Relaxed structures: PbTiO3

The crystal structure of PbTiO3 was changed from Pm-3m to I4/mcm or P4/mbm. The composition was held, and the atoms and the lattice relaxed within each structure's symmetry.

PbTiO3 (P4/mbm), unstable to distortion according to a learned potential, relaxed in PBE (VASP):
{"group": "P4/mbm", "cell": {"a": 5.613, "c": 3.969}, "sites": [["O", "2a", 0, 0, 0], ["O", "4h", 0.2464, 0.2536, 0.5], ["Pb", "2d", 0, 0.5, 0], ["Ti", "2b", 0, 0, 0.5]]}
